Monoclinic TiAg2Al3 from first principles

This crystal was modelled from TiCu2Al3 (Pm; itself made from Al by substitution) by replacing Cu by Ag.

How was it computed?
The geometry is from r2SCAN (500 eV cutoff) under symmetry constraints. Values from the hybrid HSE06 follow a separate relaxation.

Computing times, on virtual CPUs of a shared AMD EPYC server
Method | k-points | One run
r2SCAN | 10×13×6 | 2 min on 1 CPU
r2SCAN+SOC | 10×13×6 | 2.3 min on 2 CPUs
HSE06 | 8×11×5 | 1.8 min on 4 CPUs
One run is the wall time to compute the 6-atom cell from scratch, at fixed geometry with those k-points, plus any analysis of its bands, orbitals and charges, which differs between methods.

The plasma energy is the unscreened one, from the bands' slopes on the Fermi surface, which was sampled on a fine grid of its own, and not on the k-mesh. It is not the plasmon's energy, which is shifted by transitions between bands. Among metals that have been measured, Drude fits to optical data mostly come within 10% of such values for simple and noble metals. They are up to about 40% lower for transition metals and their compounds, and lower still for strongly correlated ones. The mean over directions is a root mean square. The resistivity is only the part that phonons cause in a perfect, ordered crystal, by the Boltzmann equation with harmonic phonons and no thermal expansion. In tests, half of 74 compounds measured 1.1 to 2 times r2SCAN's value, or 1.2 to 2.1 times PBEsol's, in part from their defects. A quarter measured more, carbides often several times as much, and a few about a third less than was computed. The mean over directions is the inverse of the mean conductivity, and is near a polycrystal's value. HSE06 tends to make a metal's bands too wide and its moments too large, so a GGA is often nearer to measurement.

Where are the atoms?
The crystal is monoclinic (Pm). Its primitive cell in extended XYZ format, in Å:
6
Lattice="4.369 0 0.5148 0 3.136 0 0.719 0 7.2076" pbc="T T T"
Al 4.088 0 0.625
Al 1.495 1.568 4.765
Al 1.714 0 2.424
Ti 3.872 1.568 2.905
Ag 2.603 1.568 7.41
Ag 3.677 0 5.297

What does the calculation predict?
Property | Method and value
Formation energy (eV/atom) | r2SCAN gives −0.145, HSE06 gives −0.151
Volume per atom (Å³) | r2SCAN gives 16.27, HSE06 gives 16.44
Resistivity from phonons at 300 K (mean over directions), in μΩ cm | r2SCAN gives 16.2
Drude plasma energy (mean over directions), in eV | r2SCAN gives 4.54

It has no band gap in r2SCAN. It has none in HSE06 either. The machine-learned potential PET-MAD-S 1.6 has no result, as it relaxes the crystal to another structure. The force field EAM has no result, as it relaxes the crystal to another structure.

What is known of its stability?
At 0 K, r2SCAN finds no imaginary vibration in a supercell of 144 atoms.